Relaxed structures: GdAg2In

Shear strain was applied to GdAg2In between [110] and [001]. The strain is the decrease of the right angle between them, in hundredths of a radian. Only the atoms relaxed in the strained cells.

GdAg2In (Fm-3m), spin-polarized, relaxed in PBEsol:
{"group": "Fm-3m", "cell": {"a": 6.921}, "sites": [["Ag", "8c", 0.25, 0.25, 0.25], ["Gd", "4a", 0, 0, 0], ["In", "4b", 0, 0, 0.5]]}

GdAg2In (Fm-3m), spin-polarized, relaxed in r2SCAN:
{"group": "Fm-3m", "cell": {"a": 6.995}, "sites": [["Ag", "8c", 0.25, 0.25, 0.25], ["Gd", "4a", 0, 0, 0], ["In", "4b", 0, 0, 0.5]]}

GdAg2In (Fm-3m), +2.25% shear strain between [110] and [001], spin-polarized, relaxed in PBEsol:
{"group": "C2/m", "cell": {"a": 8.387, "b": 4.894, "c": 4.894, "beta": 124.4}, "sites": [["Ag", "4i", 0.2498, 0, 0.7452], ["Gd", "2a", 0, 0, 0], ["In", "2d", 0, 0.5, 0.5]]}

GdAg2In (Fm-3m), +2.25% shear strain between [110] and [001], spin-polarized, relaxed in r2SCAN:
{"group": "C2/m", "cell": {"a": 8.476, "b": 4.946, "c": 4.946, "beta": 124.4}, "sites": [["Ag", "4i", 0.2498, 0, 0.7451], ["Gd", "2a", 0, 0, 0], ["In", "2d", 0, 0.5, 0.5]]}

GdAg2In (Fm-3m), +4.5% shear strain between [110] and [001], spin-polarized, relaxed in PBEsol:
{"group": "C2/m", "cell": {"a": 8.297, "b": 4.894, "c": 4.895, "beta": 123.54}, "sites": [["Ag", "4i", 0.2491, 0, 0.74], ["Gd", "2a", 0, 0, 0], ["In", "2d", 0, 0.5, 0.5]]}

GdAg2In (Fm-3m), +4.5% shear strain between [110] and [001], spin-polarized, relaxed in r2SCAN:
{"group": "C2/m", "cell": {"a": 8.385, "b": 4.946, "c": 4.947, "beta": 123.54}, "sites": [["Ag", "4i", 0.2492, 0, 0.7398], ["Gd", "2a", 0, 0, 0], ["In", "2d", 0, 0.5, 0.5]]}

GdAg2In (Fm-3m), +6.75% shear strain between [110] and [001], spin-polarized, relaxed in PBEsol:
{"group": "C2/m", "cell": {"a": 8.208, "b": 4.894, "c": 4.897, "beta": 122.67}, "sites": [["Ag", "4i", 0.2481, 0, 0.7347], ["Gd", "2a", 0, 0, 0], ["In", "2d", 0, 0.5, 0.5]]}

GdAg2In (Fm-3m), +6.75% shear strain between [110] and [001], spin-polarized, relaxed in r2SCAN:
{"group": "C2/m", "cell": {"a": 8.295, "b": 4.946, "c": 4.949, "beta": 122.67}, "sites": [["Ag", "4i", 0.2482, 0, 0.7344], ["Gd", "2a", 0, 0, 0], ["In", "2d", 0, 0.5, 0.5]]}
